InAu2Al (P4/mmm)

This crystal was derived from MgAu2Al (P4/mmm) by replacing Mg by In.

The geometry is from r2SCAN (our DFT code, 500 eV cutoff) under symmetry constraints. Values from the hybrid HSE06 (our DFT code), PBEsol (our DFT code) and the machine-learned potential MACE-MPA-0 follow a separate relaxation.

Computing times, on virtual CPUs of a shared AMD EPYC server
Method | k-points | One run
r2SCAN (our DFT code) | 9×9×12 | 36 s on 1 CPU
r2SCAN (VASP) | 9×9×12 | not given
PBEsol (our DFT code) | 9×9×12 | 25 s on 1 CPU
r2SCAN+SOC (our DFT code) | 9×9×12 | 67 s on 1 CPU
rMS-RPBEl (VASP) | 9×9×12 | not given
HSE06 (our DFT code) | 7×7×10 | 25 s on 4 CPUs
HISS+SOC (our DFT code) | 7×7×10 | 68 s on 12 CPUs
MACE-MPA-0 | n/a | under 1 s on 1 CPU
One run is the wall time to compute the 4-atom cell from scratch, at fixed geometry with those k-points, plus any analysis of its bands, orbitals and charges, which differs between methods.

A machine-learned potential finds that this structure, once disturbed, distorts and gains at least 133 meV per atom. The Fermi velocity is from interpolated bands, which at times puts it 10 to 20% too low. HSE06 tends to make a metal's bands too wide and its moments too large, so a GGA is often nearer to measurement. The density of states is a broadened average over interpolated bands, and can be 20% or more from the value at the Fermi level itself.

{"space_group": "P4/mmm (No. 123)", "abc_angstrom": [4.429, 4.429, 3.74], "angles": [90, 90, 90], "sites": [["In", "1a", 0, 0, 0], ["Al", "1c", 0.5, 0.5, 0], ["Au", "2e", 0, 0.5, 0.5]]}

At 0 K, PBEsol finds it unstable against strain.

Property | r2SCAN | HSE06 | PBEsol | MACE-MPA-0
Formation energy (eV/atom) | −0.091 | −0.093 | −0.126 | −0.132
Volume per atom (Å³) | 18.34 | 18.44 | 18.09 | 18.98
Density of states at E_F (states/eV per atom) | 0.36 | 0.32 | 0.38 | n/a
Highest phonon at Γ (cm⁻¹) | n/a | 177 | 182 | 154
Mean Fermi velocity (10⁵ m/s) | 11.1 | 11.3 | 10.3 | n/a

It has no band gap in r2SCAN. It has none in HSE06 or HISS+SOC either.